Relaxed structures: HfGeO4

Films of HfGeO4 with (001) faces were cut to different thicknesses. Each has the bulk's composition, and bare surfaces. Indices refer to the conventional cell of the ordered crystal (P2/c). The in-plane lattice was held at the bulk's, and all atoms relaxed.

HfGeO4 (P2/c), relaxed in PBEsol (GPAW):
{"group": "P2/c", "cell": {"a": 5.443, "b": 5.468, "c": 5.616, "beta": 118.52}, "sites": [["Ge", "2e", 0, 0.1163, 0.25], ["Hf", "2f", 0.5, 0.3722, 0.75], ["O", "4g", 0.1928, 0.1153, 0.652], ["O", "4g", 0.2806, 0.3607, 0.3278]]}

The (001) surface of HfGeO4 (P2/c), 4.9 Å film, relaxed in PBEsol (GPAW):
12
Lattice="5.4432 0 0 0 5.4678 0 0 0 16.4232" pbc="T T F"
O 3.264 1.944 6.528
O 0.761 4.897 6.527
Hf 4.739 3.416 6.927
Ge 2.028 0.671 7.099
O 3.347 4.815 7.426
O 0.686 2.018 7.475
O 4.706 3.45 8.948
O 2.045 0.652 8.997
Ge 3.364 4.797 9.324
Hf 0.653 2.051 9.496
O 4.631 0.571 9.896
O 2.127 3.524 9.896

The (001) surface of HfGeO4 (P2/c), 7.4 Å film, relaxed in PBEsol (GPAW):
18
Lattice="5.4432 0 0 0 5.4678 0 0 0 18.8935" pbc="T T F"
O 3.267 1.93 6.552
O 0.756 4.879 6.551
Hf 4.72 3.416 6.927
Ge 2.029 0.652 7.112
O 0.678 2.012 7.374
O 3.335 4.807 7.506
O 2.055 0.638 9.024
O 4.675 3.475 8.969
Hf 0.648 2.063 9.447
Ge 3.37 4.811 9.447
O 4.684 0.638 9.87
O 2.065 3.475 9.925
O 3.405 4.807 11.388
O 0.619 2.012 11.519
Ge 4.711 0.652 11.781
Hf 2.02 3.416 11.966
O 3.473 1.93 12.342
O 0.541 4.879 12.343

The (001) surface of HfGeO4 (P2/c), 9.9 Å film, relaxed in PBEsol (GPAW):
24
Lattice="5.4432 0 0 0 5.4678 0 0 0 21.3637" pbc="T T F"
O 3.247 1.971 6.557
O 0.776 4.879 6.554
Hf 4.719 3.438 6.93
Ge 2.031 0.671 7.114
O 0.645 1.999 7.372
O 3.37 4.862 7.505
O 2.05 0.651 9.029
O 4.675 3.494 8.973
Hf 0.63 2.064 9.439
Ge 3.375 4.834 9.45
O 2.063 3.489 9.838
O 4.67 0.651 9.944
O 3.417 4.817 11.42
O 0.582 1.979 11.526
Ge 4.713 0.634 11.914
Hf 2.015 3.404 11.925
O 0.594 4.817 12.335
O 3.413 1.974 12.39
O 4.718 0.606 13.859
O 1.999 3.469 13.992
Ge 0.613 4.797 14.25
Hf 3.369 2.029 14.434
O 1.868 0.589 14.81
O 4.841 3.497 14.807
